Relaxed structures: Ba2InTaO6

In Ba2InTaO6, one Ba atom in 8 was replaced by Sc, Sr or Lu. All runs used one cell of 40 atoms, in which the atoms and the lattice relaxed.

Ba2InTaO6 (Fm-3m), relaxed in PBEsol (our DFT code):
{"group": "Fm-3m", "cell": {"a": 8.27}, "sites": [["Ba", "8c", 0.25, 0.25, 0.25], ["In", "4a", 0, 0, 0], ["O", "24e", 0, 0, 0.2602], ["Ta", "4b", 0, 0, 0.5]]}

Ba2InTaO6 (Fm-3m), relaxed in vdW-DF3-opt2 (Quantum ESPRESSO):
{"group": "Fm-3m", "cell": {"a": 8.303}, "sites": [["Ba", "8c", 0.25, 0.25, 0.25], ["In", "4a", 0, 0, 0], ["O", "24e", 0, 0, 0.2603], ["Ta", "4b", 0, 0, 0.5]]}

Sc substituting for Ba in Ba2InTaO6 (Fm-3m), 1 in 8, spin-polarized, relaxed in PBEsol (our DFT code) (doubtful: the result may have an error that comes from the set-up or the analysis):
40
Lattice="-0.0338 -8.2575 0.0561 -0.0338 -0.0561 8.2575 -8.2527 -0.0338 0.0338" pbc="T T T"
In -8.274 -8.288 0.121
Ta -8.231 -4.21 0.1
O -8.014 -2.219 0.06
O -4.332 -1.969 0.087
O -4.021 -6.233 0.169
O -2.191 -0.151 0.17
O -6.252 -4.535 0.426
Sc -5.288 -6.026 1.916
O -0.269 -4.099 2.009
O -4.448 -8.053 2.059
Ba -1.949 -6.246 2.137
O -4.021 -4.279 2.123
Ba -6.235 -2.069 2.12
Ba -2.057 -2.099 2.093
O -8.247 -0.149 2.206
O -4.448 -6.169 3.943
O -6.158 -4.02 3.986
O -2.07 -8.211 4.101
Ta -4.197 -4.171 4.138
O -4.054 -2.198 4.082
In -4.182 -0.044 4.136
Ta -0.029 -0.038 4.13
In -8.274 -4.231 4.179
O -0.185 -2.045 4.182
O -8.281 -6.372 4.297
O -2.224 -4.336 4.299
O -6.334 -0.243 4.335
O -4.366 -4.253 6.117
O -0.185 -0.09 6.136
Ba -6.269 -6.286 6.217
Ba -2.091 -6.259 6.247
Ba -6.288 -2.117 6.208
Ba -2.063 -2.083 6.175
O -4.088 -8.248 6.346
O -8.048 -4.225 6.367
O -1.99 -3.992 8.084
O -6.192 -8.152 8.168
O -0.302 -6.175 8.246
In -4.131 -4.13 8.222
Ta -4.231 -8.304 8.319

Sr substituting for Ba in Ba2InTaO6 (Fm-3m), 1 in 8, relaxed in PBEsol (our DFT code):
{"group": "P-43m", "cell": {"a": 8.256}, "sites": [["Ba", "1b", 0.5, 0.5, 0.5], ["Ba", "3c", 0, 0.5, 0.5], ["Ba", "3d", 0, 0, 0.5], ["In", "4e", 0.2501, 0.2501, 0.7499], ["O", "12i", 0.0093, 0.2478, 0.2478], ["O", "12i", 0.2493, 0.2493, 0.4894], ["Sr", "1a", 0, 0, 0], ["Ta", "4e", 0.2487, 0.2487, 0.2487]]}

Sr substituting for Ba in Ba2InTaO6 (Fm-3m), 1 in 8, relaxed in vdW-DF3-opt2 (Quantum ESPRESSO):
{"group": "P-43m", "cell": {"a": 8.288}, "sites": [["Ba", "1b", 0.5, 0.5, 0.5], ["Ba", "3c", 0, 0.5, 0.5], ["Ba", "3d", 0, 0, 0.5], ["In", "4e", 0.25, 0.25, 0.75], ["O", "12i", 0.0095, 0.2477, 0.2477], ["O", "12i", 0.2492, 0.2492, 0.4892], ["Sr", "1a", 0, 0, 0], ["Ta", "4e", 0.2486, 0.2486, 0.2486]]}

Sr substituting for Ba in Ba2InTaO6 (Fm-3m), 1 in 8, relaxed in HSE06 (our DFT code):
{"group": "P-43m", "cell": {"a": 8.275}, "sites": [["Ba", "1b", 0.5, 0.5, 0.5], ["Ba", "3c", 0, 0.5, 0.5], ["Ba", "3d", 0, 0, 0.5], ["In", "4e", 0.2499, 0.2499, 0.7501], ["O", "12i", 0.0098, 0.2478, 0.2478], ["O", "12i", 0.2492, 0.2492, 0.4891], ["Sr", "1a", 0, 0, 0], ["Ta", "4e", 0.2486, 0.2486, 0.2486]]}

Lu substituting for Ba in Ba2InTaO6 (Fm-3m), 1 in 8, relaxed in PBEsol (our DFT code) (doubtful: the result may have an error that comes from the set-up or the analysis):
40
Lattice="-0.0163 -8.2901 -0.0438 0.0125 0.0438 8.3209 -8.2527 -0.0163 -0.0125" pbc="T T T"
O -1.981 -4.526 -0.023
Ta -8.234 -4.182 0.019
In -4.162 -4.212 0.015
O -4.681 -6.314 0.155
O -7.782 -6.114 0.233
O -6.137 -0.247 0.223
Lu -6.259 -6.963 1.677
O -4.202 -8.239 1.949
O -0.074 -3.986 1.992
O -8.184 -8.22 2.056
Ba -2.083 -6.198 2.061
Ba -6.183 -2.19 2.112
Ba -2.051 -2.081 2.102
O -4.058 -4.025 2.172
O -6.245 -7.906 3.739
Ta -8.25 -8.245 4.058
In -4.146 -8.245 4.101
O -0.237 -6.256 4.103
In -8.232 -4.15 4.116
Ta -4.134 -4.131 4.133
O -8.061 -1.942 4.133
O -3.923 -6.079 4.155
O -6.091 -4.208 4.184
O -2.135 -3.924 4.182
O -4.266 -2.11 4.222
O -1.953 -0.122 4.2
O -7.891 -8.232 5.966
Ba -2.06 -6.12 6.136
Ba -6.198 -6.154 6.153
O -4.09 -4.146 6.16
Ba -6.2 -2.09 6.22
Ba -2.069 -2.138 6.175
O -4.292 -8.182 6.291
O -8.244 -4.248 6.324
O -0.359 -2.188 8.225
In -0.092 -0.002 8.2
O -2.284 -7.799 8.272
O -6.277 -3.736 8.276
O -3.85 -1.93 8.297
Ta -4.116 -0.003 8.279

Lu substituting for Ba in Ba2InTaO6 (Fm-3m), 1 in 8, relaxed in HSE06 (our DFT code) (doubtful: the result may have an error that comes from the set-up or the analysis):
40
Lattice="-0.0149 -8.3292 -0.0531 0.0054 0.0533 8.3333 -8.2852 -0.015 -0.0054" pbc="T T T"
O -2.329 -7.902 -0.041
O -1.988 -4.507 -0.022
Ta -8.257 -4.193 0.027
In -4.183 -4.232 0.015
O -4.68 -6.337 0.16
O -7.82 -6.116 0.244
O -6.157 -0.213 0.219
Lu -6.289 -6.98 1.687
O -4.219 -8.281 1.948
O -0.069 -4.007 1.992
O -8.216 -8.247 2.062
Ba -2.091 -6.223 2.057
Ba -6.211 -2.189 2.115
Ba -2.062 -2.095 2.101
O -4.087 -4.046 2.177
O -6.268 -7.979 3.744
Ta -8.288 -8.281 4.059
In -4.165 -8.282 4.1
O -0.194 -6.284 4.1
In -8.268 -4.167 4.124
Ta -4.156 -4.15 4.137
O -8.137 -1.946 4.125
O -3.979 -6.099 4.151
O -6.115 -4.194 4.19
O -2.152 -3.977 4.186
O -4.251 -2.119 4.225
O -1.961 -0.08 4.209
O -7.915 -8.291 5.945
Ba -2.072 -6.142 6.146
Ba -6.233 -6.183 6.16
O -4.116 -4.166 6.168
Ba -2.078 -2.152 6.188
Ba -6.228 -2.098 6.223
O -4.301 -8.214 6.298
O -8.281 -4.254 6.338
O -0.328 -2.189 8.237
In -0.097 0.007 8.211
O -6.306 -3.757 8.293
O -3.905 -1.919 8.309
Ta -4.146 0.006 8.299
